Relaxed structures: RuAl

In RuAl, one Al atom in 16 was replaced by Zr or Hf. All runs used one cell of 32 atoms, in which the atoms and the lattice relaxed.

RuAl (Pm-3m), relaxed in vdW-DF3-opt2 (Quantum ESPRESSO):
{"group": "Pm-3m", "cell": {"a": 2.995}, "sites": [["Al", "1b", 0.5, 0.5, 0.5], ["Ru", "1a", 0, 0, 0]]}

Zr substituting for Al in RuAl (Pm-3m), 1 in 16, relaxed in r2SCAN (our DFT code):
{"group": "Fm-3m", "cell": {"a": 12.01}, "sites": [["Al", "4a", 0, 0, 0], ["Al", "8c", 0.25, 0.25, 0.25], ["Al", "24d", 0, 0.25, 0.25], ["Al", "24e", 0, 0, 0.2487], ["Ru", "32f", 0.1248, 0.1248, 0.1248], ["Ru", "32f", 0.1283, 0.1283, 0.3717], ["Zr", "4b", 0, 0, 0.5]]}

Zr substituting for Al in RuAl (Pm-3m), 1 in 16, relaxed in PBEsol (our DFT code):
{"group": "Fm-3m", "cell": {"a": 11.98}, "sites": [["Al", "4a", 0, 0, 0], ["Al", "8c", 0.25, 0.25, 0.25], ["Al", "24d", 0, 0.25, 0.25], ["Al", "24e", 0, 0, 0.249], ["Ru", "32f", 0.1248, 0.1248, 0.1248], ["Ru", "32f", 0.1283, 0.1283, 0.3717], ["Zr", "4b", 0, 0, 0.5]]}

Zr substituting for Al in RuAl (Pm-3m), 1 in 16, relaxed in vdW-DF3-opt2 (Quantum ESPRESSO):
{"group": "Fm-3m", "cell": {"a": 12.055}, "sites": [["Al", "4a", 0, 0, 0], ["Al", "8c", 0.25, 0.25, 0.25], ["Al", "24d", 0, 0.25, 0.25], ["Al", "24e", 0, 0, 0.249], ["Ru", "32f", 0.1248, 0.1248, 0.1248], ["Ru", "32f", 0.1282, 0.1282, 0.3718], ["Zr", "4b", 0, 0, 0.5]]}

Zr substituting for Al in RuAl (Pm-3m), 1 in 16, relaxed in HSE06 (our DFT code):
{"group": "Fm-3m", "cell": {"a": 11.967}, "sites": [["Al", "4a", 0, 0, 0], ["Al", "8c", 0.25, 0.25, 0.25], ["Al", "24d", 0, 0.25, 0.25], ["Al", "24e", 0, 0, 0.249], ["Ru", "32f", 0.1247, 0.1247, 0.1247], ["Ru", "32f", 0.1282, 0.1282, 0.3718], ["Zr", "4b", 0, 0, 0.5]]}

Hf substituting for Al in RuAl (Pm-3m), 1 in 16, relaxed in r2SCAN (our DFT code):
{"group": "Fm-3m", "cell": {"a": 12.002}, "sites": [["Al", "4a", 0, 0, 0], ["Al", "8c", 0.25, 0.25, 0.25], ["Al", "24d", 0, 0.25, 0.25], ["Al", "24e", 0, 0, 0.2492], ["Hf", "4b", 0, 0, 0.5], ["Ru", "32f", 0.1247, 0.1247, 0.1247], ["Ru", "32f", 0.1281, 0.1281, 0.3719]]}

Hf substituting for Al in RuAl (Pm-3m), 1 in 16, relaxed in PBEsol (our DFT code):
{"group": "Fm-3m", "cell": {"a": 11.973}, "sites": [["Al", "4a", 0, 0, 0], ["Al", "8c", 0.25, 0.25, 0.25], ["Al", "24d", 0, 0.25, 0.25], ["Al", "24e", 0, 0, 0.2494], ["Hf", "4b", 0, 0, 0.5], ["Ru", "32f", 0.1247, 0.1247, 0.1247], ["Ru", "32f", 0.1281, 0.1281, 0.3719]]}

Hf substituting for Al in RuAl (Pm-3m), 1 in 16, relaxed in vdW-DF3-opt2 (Quantum ESPRESSO):
{"group": "Fm-3m", "cell": {"a": 12.048}, "sites": [["Al", "4a", 0, 0, 0], ["Al", "8c", 0.25, 0.25, 0.25], ["Al", "24d", 0, 0.25, 0.25], ["Al", "24e", 0, 0, 0.2494], ["Hf", "4b", 0, 0, 0.5], ["Ru", "32f", 0.1248, 0.1248, 0.1248], ["Ru", "32f", 0.128, 0.128, 0.372]]}

Hf substituting for Al in RuAl (Pm-3m), 1 in 16, relaxed in HSE06 (our DFT code):
{"group": "Fm-3m", "cell": {"a": 11.962}, "sites": [["Al", "4a", 0, 0, 0], ["Al", "8c", 0.25, 0.25, 0.25], ["Al", "24d", 0, 0.25, 0.25], ["Al", "24e", 0, 0, 0.2494], ["Hf", "4b", 0, 0, 0.5], ["Ru", "32f", 0.1247, 0.1247, 0.1247], ["Ru", "32f", 0.1281, 0.1281, 0.3719]]}
